Ga2Al2N3P (Pm)

The starting structure is that of GaN (P6_3mc), with 1/4 of the N replaced by P and 1/2 of the Ga replaced by Al in one ordered arrangement.

LDA: plane-wave DFT (our DFT code), gave the structure
MACE-MPA-0: machine-learned potential, relaxed for itself
r2SCAN: meta-GGA DFT (VASP), at the LDA geometry

Computing times, on virtual CPUs of a shared Intel Xeon (Granite Rapids) server
Method | k-points | One run
LDA (our DFT code) | 5×8×5 | 79 s on 1 CPU
r2SCAN (VASP) | 5×8×5 | not given
MACE-MPA-0 | n/a | under 1 s on 1 CPU
One run is the wall time to compute the 8-atom cell from scratch, at fixed geometry with those k-points, plus any analysis of its bands, orbitals and charges, which differs between methods.

The formation energy's elemental references include orthorhombic P.

The crystal is monoclinic (Pm). Its primitive cell in extended XYZ format, in Å:
8
Lattice="5.3486 0 -0.0279 0 3.2798 0 -0.0298 0 5.7659" pbc="T T T"
N 0.703 1.64 0.863
N 3.242 1.64 4.773
N 0.65 0 3.924
Al 2.556 1.64 0.716
Al 2.554 0 4.051
P 3.375 0 1.958
Ga 5.24 1.64 4.768
Ga 0.28 0 1.914

At 0 K, LDA finds no imaginary vibration at the zone centre.

Property | Method and value
Band gap (eV) | LDA gives 0.00, r2SCAN gives 0.10
Formation energy (eV/atom) | LDA gives −0.802, MACE-MPA-0 gives −0.669
Volume per atom (Å³) | LDA gives 12.64, MACE-MPA-0 gives 13.42
Bulk modulus (GPa) | LDA gives 156, MACE-MPA-0 gives 123
Highest TO phonon at Γ (cm⁻¹) | LDA gives 719, MACE-MPA-0 gives 624

It has no band gap in LDA.